Relaxed structures: HfWN2

In HfWN2, a fraction x of the N atoms was replaced by C. Every composition used one cell of 12 atoms with 6 of these sites, and the atoms and the lattice relaxed.

HfWC2 (P-6m2), relaxed in LDA:
{"group": "P-6m2", "cell": {"a": 3.002, "c": 5.709}, "sites": [["C", "2h", "1/3", "2/3", 0.2687], ["Hf", "1e", "2/3", "1/3", 0], ["W", "1f", "2/3", "1/3", 0.5]]}
